Computed properties of MnWS2Se2 (P-3m1)

MnWS2Se2 was derived from SnMoS2Se2 (P-3m1; itself made from SnSe2 by substitution) by replacing Mo by W, then replacing Sn by Pb, then replacing Pb by Mn.

How was it computed?
We optimised the atoms and lattice with plane-wave r2SCAN+rVV10 in VASP, keeping the symmetry. For comparison we relaxed it with rev-vdW-DF2 (VASP).

Computing times, on virtual CPUs of a shared AMD EPYC server
Method | k-points | One run
r2SCAN+rVV10 (VASP) | 13×13×3 | not given
rev-vdW-DF2 (VASP) | 13×13×3 | not given
TM (VASP) | 13×13×3 | not given
HSE06 (VASP) | 7×7×2 | not given
PBEsol+DMFT (w2dynamics) | 14×14×4 | 11 min on 8 CPUs
One run is the wall time to compute the 6-atom cell from scratch, at fixed geometry with those k-points, plus any analysis of its bands, orbitals and charges, which differs between methods. DMFT's k-points and times are for primitive cells, which can have fewer atoms, and one run covers its bands and all the iterations of its loop.

A machine-learned potential finds that this structure, once disturbed, distorts and gains at least 73 meV per atom. r2SCAN+rVV10 tends to overstate a metal's moments. The formation energy's elemental references include antiferromagnetic fcc Mn and the S8 molecule. The density of states is a broadened average over interpolated bands, and can be 20% or more from the value at the Fermi level itself. The spins were started parallel, and another order may lie lower.

Where are the atoms?
The crystal is trigonal (P-3m1). Its primitive cell in fractional coordinates:
a, b, c = 3.348, 3.348, 11.972 Å; α, β, γ = 90°, 90°, 120°
S 0.3333 0.6667 0.1101
S 0.6667 0.3333 0.8899
Se 0.6667 0.3333 0.3613
Se 0.3333 0.6667 0.6387
W 0 0 0.5
Mn 0 0 0

What does the calculation predict?
Formation energy (eV/atom): r2SCAN+rVV10 gives −0.602, rev-vdW-DF2 gives −0.509
Spin moment per atom (μB): r2SCAN+rVV10 gives 0.51, rev-vdW-DF2 gives 0.47
Volume per atom (Å³): r2SCAN+rVV10 gives 19.37, rev-vdW-DF2 gives 18.75
Density of states at E_F (states/eV per atom): r2SCAN+rVV10 gives 0.32, rev-vdW-DF2 gives 0.36

It has no band gap in r2SCAN+rVV10, and the states at the Fermi level are mainly Mn d and W d. Dynamical mean-field theory (PBEsol+DMFT in w2dynamics; U = 6 eV and J = 0.76 eV on Mn d; a static U of 3 eV on S p and 3 eV on Se p) describes the paramagnet at 600 K. Such results depend on U and J, and some true Mott insulators stay metals. The paramagnet is a metal whose carriers scatter strongly off the large moments of Mn, so no mass enhancement is given. It has unscreened d moments of up to 2.9 μB.